Relaxed structures: SrTiO3

Hydrostatic pressure was applied to SrTiO3. The atoms and the lattice relaxed at each pressure.

SrTiO3 (Pm-3m), relaxed in revPBE (Quantum ESPRESSO):
{"group": "Pm-3m", "cell": {"a": 3.961}, "sites": [["O", "3c", 0, 0.5, 0.5], ["Sr", "1a", 0, 0, 0], ["Ti", "1b", 0.5, 0.5, 0.5]]}

SrTiO3 (Pm-3m), at 2 GPa, relaxed in PBEsol (VASP):
{"group": "Pm-3m", "cell": {"a": 3.882}, "sites": [["O", "3c", 0, 0.5, 0.5], ["Sr", "1a", 0, 0, 0], ["Ti", "1b", 0.5, 0.5, 0.5]]}

SrTiO3 (Pm-3m), at 2 GPa, relaxed in revPBE (Quantum ESPRESSO):
{"group": "Pm-3m", "cell": {"a": 3.945}, "sites": [["O", "3c", 0, 0.5, 0.5], ["Sr", "1a", 0, 0, 0], ["Ti", "1b", 0.5, 0.5, 0.5]]}

SrTiO3 (Pm-3m), at 4 GPa, relaxed in PBEsol (VASP):
{"group": "Pm-3m", "cell": {"a": 3.869}, "sites": [["O", "3c", 0, 0.5, 0.5], ["Sr", "1a", 0, 0, 0], ["Ti", "1b", 0.5, 0.5, 0.5]]}

SrTiO3 (Pm-3m), at 4 GPa, relaxed in revPBE (Quantum ESPRESSO):
{"group": "Pm-3m", "cell": {"a": 3.93}, "sites": [["O", "3c", 0, 0.5, 0.5], ["Sr", "1a", 0, 0, 0], ["Ti", "1b", 0.5, 0.5, 0.5]]}

SrTiO3 (Pm-3m), at 6 GPa, relaxed in revPBE (Quantum ESPRESSO):
{"group": "Pm-3m", "cell": {"a": 3.916}, "sites": [["O", "3c", 0, 0.5, 0.5], ["Sr", "1a", 0, 0, 0], ["Ti", "1b", 0.5, 0.5, 0.5]]}
